Relaxed structures: MgAl2Se4

Sheets with different numbers of (0001) layers were taken from layered MgAl2Se4, stacked as in the bulk. Each sheet stands free in vacuum, and its atoms and in-plane lattice relaxed.

MgAl2Se4 (R-3m), relaxed in HSE06+D3 (VASP):
{"group": "R-3m", "cell": {"a": 3.868, "c": 39.083}, "sites": [["Al", "6c", 0, 0, 0.2385], ["Mg", "3a", 0, 0, 0], ["Se", "6c", 0, 0, 0.1217], ["Se", "6c", 0, 0, 0.2969]]}

MgAl2Se4 (R-3m), relaxed in rVV10 (our DFT code):
{"group": "R-3m", "cell": {"a": 3.935, "c": 38.805}, "sites": [["Al", "6c", 0, 0, 0.2365], ["Mg", "3a", 0, 0, 0], ["Se", "6c", 0, 0, 0.1246], ["Se", "6c", 0, 0, 0.2963]]}

MgAl2Se4 (R-3m), relaxed in LDA (VASP):
{"group": "R-3m", "cell": {"a": 3.843, "c": 38.04}, "sites": [["Al", "6c", 0, 0, 0.2363], ["Mg", "3a", 0, 0, 0], ["Se", "6c", 0, 0, 0.1252], ["Se", "6c", 0, 0, 0.2963]]}

A sheet of MgAl2Se4 (R-3m), 1 layer, relaxed in HSE06+D3 (VASP):
7
Lattice="3.8657 0 0 -1.9329 3.3478 0 0 0 22.6692" pbc="T T F"
Se 0 0 6.572
Al 1.933 1.116 7.628
Se 1.933 1.116 9.91
Mg 0 0 11.335
Se 0 2.232 12.759
Al 0 2.232 15.041
Se 0 0 16.097

A sheet of MgAl2Se4 (R-3m), 1 layer, relaxed in rVV10 (our DFT code):
7
Lattice="3.9298 0 0 -1.9649 3.4033 0 0 0 22.6692" pbc="T T F"
Se 0 0 6.493
Al 1.965 1.134 7.574
Se 1.965 1.134 9.893
Mg 0 0 11.335
Se 0 2.269 12.776
Al 0 2.269 15.096
Se 0 0 16.176

A sheet of MgAl2Se4 (R-3m), 1 layer, relaxed in r2SCAN+D3(BJ) (our DFT code):
7
Lattice="3.8672 0 0 -1.9336 3.3491 0 0 0 22.6692" pbc="T T F"
Se 0 0 6.563
Al 1.934 1.116 7.618
Se 1.934 1.116 9.901
Mg 0 0 11.335
Se 0 2.233 12.768
Al 0 2.233 15.051
Se 0 0 16.106

A sheet of MgAl2Se4 (R-3m), 1 layer, relaxed in LDA (VASP):
7
Lattice="3.8367 0 0 -1.9183 3.3227 0 0 0 22.6692" pbc="T T F"
Se 0 0 6.568
Al 1.918 1.108 7.639
Se 1.918 1.108 9.924
Mg 0 0 11.335
Se 0 2.215 12.746
Al 0 2.215 15.03
Se 0 0 16.102

A sheet of MgAl2Se4 (R-3m), 2 layers, relaxed in HSE06+D3 (VASP):
14
Lattice="3.8664 0 0 -1.9332 3.3484 0 0 0 35.6065" pbc="T T F"
Se 0 0 6.568
Al 1.933 1.116 7.623
Se 1.933 1.116 9.905
Mg 0 0 11.327
Se 0 2.232 12.746
Al 0 2.232 15.028
Se 0 0 16.077
Se 0 2.232 19.53
Al 0 0 20.579
Se 0 0 22.86
Mg 0 2.232 24.28
Se 1.933 1.116 25.701
Al 1.933 1.116 27.984
Se 0 2.232 29.039

A sheet of MgAl2Se4 (R-3m), 2 layers, relaxed in rVV10 (our DFT code):
14
Lattice="3.933 0 0 -1.9665 3.406 0 0 0 35.6065" pbc="T T F"
Se 0 0 6.5
Al 1.966 1.135 7.58
Se 1.966 1.135 9.9
Mg 0 0 11.34
Se 0 2.271 12.778
Al 0 2.271 15.097
Se 0 0 16.175
Se 0 2.271 19.432
Al 0 0 20.509
Se 0 0 22.828
Mg 0 2.271 24.267
Se 1.966 1.135 25.707
Al 1.966 1.135 28.026
Se 0 2.271 29.106

A sheet of MgAl2Se4 (R-3m), 2 layers, relaxed in r2SCAN+D3(BJ) (our DFT code):
14
Lattice="3.8676 0 0 -1.9338 3.3495 0 0 0 35.6065" pbc="T T F"
Se 0 0 6.594
Al 1.934 1.116 7.649
Se 1.934 1.116 9.932
Mg 0 0 11.365
Se 0 2.233 12.797
Al 0 2.233 15.079
Se 0 0 16.129
Se 0 2.233 19.477
Al 0 0 20.528
Se 0 0 22.809
Mg 0 2.233 24.242
Se 1.934 1.116 25.675
Al 1.934 1.116 27.957
Se 0 2.233 29.013

A sheet of MgAl2Se4 (R-3m), 2 layers, relaxed in LDA (VASP):
14
Lattice="3.8378 0 0 -1.9189 3.3237 0 0 0 35.6065" pbc="T T F"
Se 0 0 6.68
Al 1.919 1.108 7.751
Se 1.919 1.108 10.036
Mg 0 0 11.446
Se 0 2.216 12.857
Al 0 2.216 15.143
Se 0 0 16.216
Se 0 2.216 19.391
Al 0 0 20.463
Se 0 0 22.749
Mg 0 2.216 24.16
Se 1.919 1.108 25.57
Al 1.919 1.108 27.856
Se 0 2.216 28.927
